Computed properties of Ta4FeIr3 (I4/mmm)

Ta4FeIr3 was built from Hf4FeIr3 (I4/mmm) by replacing Hf by Ta.

Our DFT code relaxed the cell in PBEsol, with our DFT code's soft PAW datasets, plane waves to 420 eV, Gaussian smearing of 0.1 eV. A copy was also relaxed with the hybrid HSE06 (our DFT code), the machine-learned potential SevenNet-0 and r2SCAN (our DFT code).

Computing times, on virtual CPUs of a shared AMD EPYC server
Method | k-points | One run
PBEsol (our DFT code) | 8×8×8 | 51 s on 1 CPU
r2SCAN-L (VASP) | 8×8×8 | not given
r2SCAN (our DFT code) | 8×8×8 | 28 s on 1 CPU
HSE06 (our DFT code) | 7×7×7 | 48 s on 8 CPUs
SevenNet-0 | n/a | under 1 s on 1 CPU
PBEsol+DMFT (w2dynamics) | 8×8×8 | not given
One run is the wall time to compute the 8-atom cell from scratch, at fixed geometry with those k-points, plus any analysis of its bands, orbitals and charges, which differs between methods. DMFT's k-points and times are for primitive cells, which can have fewer atoms, and one run covers its bands and all the iterations of its loop.

The cell's proportions changed by 27% as it relaxed. The properties listed below are for a state with no moment on Fe. HSE06 tends to make a metal's bands too wide and its moments too large, so a GGA is often nearer to measurement. The density of states is a broadened average over interpolated bands, and can be 20% or more from the value at the Fermi level itself.

Formation energy (eV/atom): PBEsol gives −0.433, HSE06 gives −0.366, SevenNet-0 gives −0.429, r2SCAN gives −0.404
Volume per atom (Å³): PBEsol gives 15.23, HSE06 gives 15.40, SevenNet-0 gives 15.89, r2SCAN gives 15.45
Bulk modulus (GPa): PBEsol gives 284, r2SCAN gives 280
Density of states at E_F (states/eV per atom): PBEsol gives 0.88, HSE06 gives 0.72, r2SCAN gives 0.85
Shear modulus (GPa): PBEsol gives 90, r2SCAN gives 81
Debye temperature from elasticity (K): PBEsol gives 299, r2SCAN gives 285

It has no band gap in PBEsol, and the states at the Fermi level are mainly Ta d and Fe d. It has none in HSE06 either. Dynamical mean-field theory (PBEsol+DMFT in w2dynamics; U = 6.6 eV and J = 0.82 eV on Fe d) describes the paramagnet at 600 K. Such results depend on U and J. The paramagnet is a Fermi liquid. It has a mass enhancement of 1.1 and no large unscreened d moment.

At 0 K, PBEsol finds no imaginary vibration at the zone centre, though SevenNet-0 finds it unstable, with imaginary vibration at the zone centre (down to 62i cm⁻¹).

The crystal is tetragonal (I4/mmm). Its primitive cell in extended XYZ format, in Å:
8
Lattice="0 -4.0482 0 -4.0482 0 0 2.0241 -2.0241 -7.433" pbc="T T T"
Fe 0 0 0
Ta -2.024 -4.048 -5.637
Ta 0 -2.024 -1.796
Ta 0 -2.024 -5.637
Ta -2.024 -4.048 -1.796
Ir -2.024 -2.024 0
Ir -2.024 -2.024 -3.727
Ir 0 -4.048 -3.706